Relaxed structures from a DFT study of W on Si's site in Si (Fd-3m); neutral

They can include metastable forms, forms that only their symmetry keeps from distorting, and reference structures, such as a clean host or a free molecule. Many lattices were held, and may come from another functional.

A supercell with the defect (63 Si and 1 W atoms, net moment 2 μB), relaxed in r2SCAN:
64
Lattice="0 0 10.8796 0 -10.8796 0 10.8796 0 0" pbc="T T T"
W 0.68 -10.2 0.683
Si 6.12 -10.2 0.683
Si 3.416 -7.464 0.689
Si 8.823 -7.464 0.676
Si 0.68 -4.76 0.683
Si 6.119 -4.76 0.683
Si 3.416 -2.057 0.676
Si 8.823 -2.057 0.689
Si 4.763 -8.84 2.042
Si 2.04 -6.117 2.042
Si 7.472 -6.112 2.043
Si 4.767 -3.408 2.044
Si 10.199 -3.403 2.042
Si 7.476 -0.68 2.042
Si 10.152 -8.792 2.09
Si 2.087 -0.728 2.09
Si 3.416 -10.193 3.418
Si 8.823 -10.207 3.419
Si 0.687 -7.464 3.419
Si 6.12 -7.48 3.402
Si 3.399 -4.76 3.402
Si 8.84 -4.76 3.402
Si 0.673 -2.056 3.419
Si 6.119 -2.04 3.402
Si 2.04 -8.84 4.766
Si 7.471 -8.839 4.77
Si 4.759 -6.12 4.762
Si 10.198 -6.112 4.77
Si 2.041 -3.408 4.77
Si 7.48 -3.4 4.762
Si 4.767 -0.681 4.77
Si 10.199 -0.68 4.766
Si 0.68 -10.2 6.122
Si 6.119 -10.2 6.122
Si 3.399 -7.481 6.123
Si 8.84 -7.481 6.122
Si 0.68 -4.76 6.122
Si 6.119 -4.76 6.122
Si 3.399 -2.04 6.122
Si 8.84 -2.04 6.122
Si 4.767 -8.839 7.475
Si 10.199 -8.84 7.479
Si 2.041 -6.112 7.474
Si 7.48 -6.12 7.483
Si 4.759 -3.4 7.483
Si 10.198 -3.408 7.474
Si 2.04 -0.68 7.479
Si 7.471 -0.681 7.474
Si 3.416 -10.207 8.826
Si 8.823 -10.193 8.826
Si 0.673 -7.464 8.826
Si 6.119 -7.48 8.843
Si 3.399 -4.76 8.843
Si 8.84 -4.76 8.843
Si 0.686 -2.056 8.826
Si 6.12 -2.04 8.843
Si 2.087 -8.792 10.155
Si 7.476 -8.84 10.202
Si 4.768 -6.112 10.201
Si 10.2 -6.117 10.202
Si 2.04 -3.403 10.202
Si 7.471 -3.408 10.201
Si 4.763 -0.68 10.202
Si 10.152 -0.728 10.155

A supercell with the defect (215 Si and 1 W atoms, net moment 2 μB), relaxed in r2SCAN:
216
Lattice="0 0 16.3194 0 -16.3194 0 16.3194 0 0" pbc="T T T"
W 0.68 -15.64 0.68
Si 6.122 -15.64 0.68
Si 11.558 -15.64 0.68
Si 3.419 -12.901 0.687
Si 8.84 -12.919 0.68
Si 14.261 -12.901 0.673
Si 0.68 -10.198 0.68
Si 6.128 -10.192 0.681
Si 11.552 -10.192 0.678
Si 3.401 -7.48 0.68
Si 8.84 -7.48 0.68
Si 14.279 -7.48 0.68
Si 0.68 -4.762 0.68
Si 6.128 -4.768 0.678
Si 11.552 -4.768 0.681
Si 3.419 -2.059 0.673
Si 14.261 -2.059 0.687
Si 8.84 -2.041 0.68
Si 4.764 -14.279 2.04
Si 10.198 -14.279 2.04
Si 2.04 -11.555 2.04
Si 7.481 -11.558 2.041
Si 12.907 -11.547 2.04
Si 4.761 -8.838 2.041
Si 10.196 -8.836 2.041
Si 15.639 -8.839 2.04
Si 2.04 -6.12 2.04
Si 7.483 -6.123 2.041
Si 12.918 -6.121 2.041
Si 4.772 -3.412 2.04
Si 10.198 -3.401 2.041
Si 15.639 -3.404 2.04
Si 7.48 -0.68 2.04
Si 12.915 -0.68 2.04
Si 15.59 -14.231 2.089
Si 2.088 -0.728 2.089
Si 3.419 -15.633 3.418
Si 8.84 -15.64 3.4
Si 14.261 -15.647 3.418
Si 0.687 -12.901 3.418
Si 6.122 -12.919 3.4
Si 11.559 -12.92 3.4
Si 3.401 -10.198 3.4
Si 8.84 -10.199 3.4
Si 14.279 -10.199 3.4
Si 0.68 -7.48 3.4
Si 6.121 -7.48 3.4
Si 11.559 -7.48 3.4
Si 3.4 -4.761 3.4
Si 8.84 -4.761 3.4
Si 14.279 -4.762 3.4
Si 0.673 -2.059 3.418
Si 6.121 -2.04 3.4
Si 11.558 -2.041 3.4
Si 2.04 -14.279 4.765
Si 7.481 -14.279 4.761
Si 12.907 -14.279 4.773
Si 4.759 -11.56 4.759
Si 10.199 -11.559 4.761
Si 15.639 -11.547 4.773
Si 2.04 -8.838 4.761
Si 7.479 -8.84 4.761
Si 12.919 -8.839 4.761
Si 4.76 -6.12 4.761
Si 10.2 -6.119 4.761
Si 15.638 -6.121 4.761
Si 2.04 -3.412 4.773
Si 7.48 -3.4 4.761
Si 12.92 -3.399 4.759
Si 4.772 -0.68 4.773
Si 10.198 -0.68 4.761
Si 15.639 -0.68 4.765
Si 0.68 -15.64 6.121
Si 6.128 -15.638 6.127
Si 11.552 -15.641 6.127
Si 3.401 -12.919 6.121
Si 8.84 -12.919 6.12
Si 14.279 -12.92 6.121
Si 0.682 -10.192 6.127
Si 6.12 -10.2 6.119
Si 11.56 -10.2 6.12
Si 3.401 -7.48 6.12
Si 8.84 -7.48 6.12
Si 14.279 -7.48 6.12
Si 0.679 -4.768 6.127
Si 6.12 -4.76 6.12
Si 11.56 -4.76 6.119
Si 3.4 -2.04 6.121
Si 8.84 -2.041 6.12
Si 14.279 -2.041 6.121
Si 4.761 -14.279 7.481
Si 10.196 -14.278 7.483
Si 15.639 -14.279 7.481
Si 2.04 -11.558 7.481
Si 7.479 -11.559 7.48
Si 12.919 -11.559 7.48
Si 4.76 -8.84 7.48
Si 10.199 -8.839 7.48
Si 15.638 -8.836 7.483
Si 2.041 -6.123 7.483
Si 7.48 -6.12 7.48
Si 12.919 -6.119 7.48
Si 4.76 -3.4 7.48
Si 10.2 -3.4 7.48
Si 15.638 -3.401 7.481
Si 2.04 -0.68 7.481
Si 7.483 -0.681 7.483
Si 12.918 -0.68 7.481
Si 3.401 -15.64 8.839
Si 8.84 -15.64 8.839
Si 14.279 -15.64 8.839
Si 0.68 -12.919 8.839
Si 6.121 -12.919 8.84
Si 11.559 -12.919 8.839
Si 3.401 -10.199 8.84
Si 8.84 -10.2 8.839
Si 14.279 -10.199 8.839
Si 0.68 -7.48 8.839
Si 6.12 -7.48 8.839
Si 11.56 -7.48 8.839
Si 3.401 -4.761 8.839
Si 8.84 -4.76 8.839
Si 14.279 -4.761 8.84
Si 0.68 -2.041 8.839
Si 6.121 -2.041 8.839
Si 11.559 -2.041 8.84
Si 2.04 -14.279 10.199
Si 7.483 -14.278 10.196
Si 12.918 -14.279 10.198
Si 4.76 -11.559 10.2
Si 10.2 -11.559 10.2
Si 15.638 -11.558 10.198
Si 2.041 -8.836 10.196
Si 7.48 -8.839 10.2
Si 12.919 -8.84 10.2
Si 4.76 -6.119 10.2
Si 10.199 -6.12 10.2
Si 15.638 -6.123 10.196
Si 2.04 -3.401 10.198
Si 7.479 -3.4 10.2
Si 12.919 -3.4 10.2
Si 4.761 -0.68 10.198
Si 10.196 -0.681 10.196
Si 15.639 -0.68 10.199
Si 0.68 -15.64 11.557
Si 6.128 -15.641 11.551
Si 11.552 -15.638 11.551
Si 3.4 -12.92 11.558
Si 8.84 -12.919 11.559
Si 14.279 -12.919 11.557
Si 0.679 -10.192 11.551
Si 6.12 -10.2 11.559
Si 11.56 -10.2 11.56
Si 3.401 -7.48 11.559
Si 8.84 -7.48 11.559
Si 14.279 -7.48 11.559
Si 0.682 -4.768 11.551
Si 6.12 -4.76 11.56
Si 11.56 -4.76 11.559
Si 3.401 -2.041 11.557
Si 8.84 -2.041 11.559
Si 14.279 -2.04 11.558
Si 4.772 -14.279 12.907
Si 10.198 -14.279 12.918
Si 15.639 -14.279 12.915
Si 7.48 -11.559 12.919
Si 12.92 -11.56 12.92
Si 2.04 -11.547 12.907
Si 4.76 -8.839 12.919
Si 10.2 -8.84 12.919
Si 15.638 -8.838 12.918
Si 2.04 -6.121 12.918
Si 7.479 -6.119 12.919
Si 12.919 -6.12 12.919
Si 4.759 -3.399 12.92
Si 10.199 -3.4 12.919
Si 15.639 -3.412 12.907
Si 2.04 -0.68 12.915
Si 7.481 -0.68 12.918
Si 12.907 -0.68 12.907
Si 3.419 -15.647 14.261
Si 8.84 -15.64 14.278
Si 14.261 -15.633 14.261
Si 0.673 -12.901 14.261
Si 6.121 -12.92 14.279
Si 11.558 -12.919 14.279
Si 3.4 -10.199 14.279
Si 8.84 -10.199 14.278
Si 14.279 -10.198 14.279
Si 0.68 -7.48 14.278
Si 6.121 -7.48 14.278
Si 11.559 -7.48 14.278
Si 3.401 -4.762 14.279
Si 8.84 -4.761 14.278
Si 14.279 -4.761 14.279
Si 0.687 -2.059 14.261
Si 6.122 -2.041 14.279
Si 11.559 -2.04 14.279
Si 7.48 -14.279 15.639
Si 12.915 -14.279 15.639
Si 2.088 -14.231 15.591
Si 10.198 -11.558 15.639
Si 15.639 -11.555 15.639
Si 4.772 -11.547 15.64
Si 2.04 -8.839 15.639
Si 7.483 -8.836 15.638
Si 12.918 -8.838 15.639
Si 4.761 -6.121 15.639
Si 10.196 -6.123 15.638
Si 15.639 -6.12 15.639
Si 2.04 -3.404 15.639
Si 7.481 -3.401 15.639
Si 12.907 -3.412 15.64
Si 4.764 -0.68 15.639
Si 10.198 -0.68 15.639
Si 15.59 -0.728 15.591

A supercell with the defect (63 Si and 1 W atoms, net moment 2 μB), relaxed in HSE06 with r2SCAN's correction to the forces for the k-mesh:
64
Lattice="0 0 10.8634 0 -10.8634 0 10.8634 0 0" pbc="T T T"
W 0.68 -10.185 0.679
Si 6.111 -10.185 0.678
Si 3.412 -7.453 0.686
Si 8.811 -7.453 0.671
Si 0.68 -4.753 0.678
Si 6.112 -4.754 0.678
Si 3.413 -2.055 0.67
Si 8.811 -2.054 0.685
Si 4.755 -8.825 2.038
Si 2.035 -6.106 2.038
Si 7.46 -6.102 2.039
Si 4.76 -3.402 2.039
Si 10.183 -3.397 2.038
Si 7.464 -0.678 2.038
Si 10.134 -8.776 2.087
Si 2.085 -0.727 2.086
Si 3.412 -10.178 3.41
Si 8.811 -10.192 3.41
Si 0.687 -7.453 3.41
Si 6.112 -7.47 3.394
Si 3.396 -4.754 3.393
Si 8.828 -4.754 3.394
Si 0.672 -2.054 3.41
Si 6.111 -2.038 3.393
Si 2.035 -8.825 4.757
Si 7.459 -8.825 4.762
Si 4.751 -6.11 4.754
Si 10.183 -6.102 4.762
Si 2.037 -3.402 4.761
Si 7.468 -3.393 4.754
Si 4.76 -0.679 4.761
Si 10.183 -0.677 4.757
Si 0.68 -10.185 6.11
Si 6.112 -10.185 6.11
Si 3.396 -7.47 6.11
Si 8.828 -7.47 6.109
Si 0.68 -4.754 6.11
Si 6.112 -4.754 6.11
Si 3.395 -2.037 6.109
Si 8.828 -2.038 6.11
Si 4.76 -8.825 7.461
Si 10.183 -8.825 7.467
Si 2.037 -6.102 7.462
Si 7.468 -6.11 7.47
Si 4.751 -3.393 7.47
Si 10.183 -3.402 7.461
Si 2.036 -0.678 7.466
Si 7.46 -0.679 7.462
Si 3.413 -10.193 8.809
Si 8.811 -10.178 8.809
Si 0.673 -7.453 8.81
Si 6.111 -7.47 8.826
Si 3.395 -4.754 8.826
Si 8.828 -4.754 8.826
Si 0.687 -2.055 8.808
Si 6.112 -2.037 8.826
Si 2.085 -8.778 10.137
Si 10.136 -0.727 10.137
Si 7.464 -8.825 10.186
Si 4.76 -6.102 10.184
Si 10.183 -6.106 10.186
Si 2.036 -3.397 10.185
Si 7.46 -3.402 10.184
Si 4.755 -0.678 10.185

A supercell with the defect (63 Si and 1 W atoms, net moment 2 μB), relaxed in PBEsol with r2SCAN's correction to the forces for the k-mesh:
64
Lattice="0 0 10.8716 0 -10.8716 0 10.8716 0 0" pbc="T T T"
W 0.681 -10.194 0.678
Si 6.117 -10.194 0.678
Si 3.414 -7.461 0.688
Si 8.82 -7.461 0.668
Si 0.681 -4.758 0.678
Si 6.116 -4.757 0.679
Si 3.413 -2.054 0.671
Si 8.82 -2.055 0.688
Si 4.76 -8.833 2.038
Si 2.038 -6.111 2.039
Si 7.467 -6.108 2.041
Si 4.762 -3.403 2.043
Si 10.192 -3.401 2.038
Si 7.47 -0.679 2.039
Si 10.153 -8.795 2.077
Si 2.077 -0.718 2.081
Si 3.414 -10.183 3.41
Si 8.819 -10.204 3.411
Si 0.691 -7.461 3.411
Si 6.116 -7.476 3.396
Si 3.397 -4.757 3.397
Si 8.835 -4.757 3.396
Si 0.671 -2.055 3.41
Si 6.116 -2.038 3.397
Si 2.038 -8.833 4.76
Si 7.467 -8.83 4.763
Si 4.755 -6.114 4.757
Si 10.19 -6.108 4.763
Si 2.038 -3.403 4.765
Si 7.473 -3.396 4.757
Si 4.762 -0.679 4.765
Si 10.192 -0.679 4.761
Si 0.681 -10.194 6.113
Si 6.116 -10.192 6.115
Si 3.397 -7.475 6.115
Si 8.835 -7.476 6.115
Si 0.68 -4.757 6.115
Si 6.116 -4.757 6.115
Si 3.398 -2.039 6.114
Si 8.834 -2.038 6.115
Si 4.762 -8.829 7.469
Si 10.192 -8.833 7.47
Si 2.038 -6.106 7.468
Si 7.473 -6.114 7.475
Si 4.755 -3.396 7.475
Si 10.187 -3.403 7.468
Si 2.037 -0.678 7.472
Si 7.465 -0.679 7.468
Si 3.413 -10.201 8.818
Si 8.82 -10.184 8.816
Si 0.671 -7.461 8.816
Si 6.116 -7.475 8.834
Si 3.398 -4.757 8.833
Si 8.834 -4.757 8.834
Si 0.688 -2.054 8.818
Si 6.116 -2.039 8.833
Si 2.077 -8.79 10.154
Si 7.47 -8.833 10.192
Si 4.763 -6.106 10.192
Si 10.192 -6.111 10.192
Si 2.037 -3.4 10.193
Si 7.465 -3.403 10.192
Si 4.759 -0.678 10.193
Si 10.149 -0.718 10.154
